Relaxed structures: GeBiSb3S7

Hydrostatic pressure was applied to GeBiSb3S7. The atoms and the lattice relaxed at each pressure.

GeBiSb3S7 (P3m1), at 0.5 GPa, relaxed in rVV10:
{"group": "P3m1", "cell": {"a": 3.973, "c": 21.506}, "sites": [["Bi", "1b", "1/3", "2/3", 0.0861], ["Ge", "1a", 0, 0, 0.5006], ["S", "1a", 0, 0, 0.2761], ["S", "1a", 0, 0, 0.7252], ["S", "1a", 0, 0, 0.9966], ["S", "1b", "1/3", "2/3", 0.5727], ["S", "1b", "1/3", "2/3", 0.8447], ["S", "1c", "2/3", "1/3", 0.1567], ["S", "1c", "2/3", "1/3", 0.4288], ["Sb", "1b", "1/3", "2/3", 0.3425], ["Sb", "1c", "2/3", "1/3", 0.6587], ["Sb", "1c", "2/3", "1/3", 0.9113]]}

GeBiSb3S7 (P3m1), at 1 GPa, relaxed in rVV10:
{"group": "P3m1", "cell": {"a": 3.964, "c": 21.368}, "sites": [["Bi", "1b", "1/3", "2/3", 0.0865], ["Ge", "1a", 0, 0, 0.5006], ["S", "1a", 0, 0, 0.2751], ["S", "1a", 0, 0, 0.7262], ["S", "1a", 0, 0, 0.9966], ["S", "1b", "1/3", "2/3", 0.5729], ["S", "1b", "1/3", "2/3", 0.8439], ["S", "1c", "2/3", "1/3", 0.1576], ["S", "1c", "2/3", "1/3", 0.4285], ["Sb", "1b", "1/3", "2/3", 0.3419], ["Sb", "1c", "2/3", "1/3", 0.6593], ["Sb", "1c", "2/3", "1/3", 0.9109]]}

GeBiSb3S7 (P3m1), at 2 GPa, relaxed in rVV10:
{"group": "P3m1", "cell": {"a": 3.946, "c": 21.137}, "sites": [["Bi", "1b", "1/3", "2/3", 0.0871], ["Ge", "1a", 0, 0, 0.5006], ["S", "1a", 0, 0, 0.2735], ["S", "1a", 0, 0, 0.7278], ["S", "1a", 0, 0, 0.9965], ["S", "1b", "1/3", "2/3", 0.5732], ["S", "1b", "1/3", "2/3", 0.8425], ["S", "1c", "2/3", "1/3", 0.159], ["S", "1c", "2/3", "1/3", 0.4282], ["Sb", "1b", "1/3", "2/3", 0.3412], ["Sb", "1c", "2/3", "1/3", 0.66], ["Sb", "1c", "2/3", "1/3", 0.9104]]}
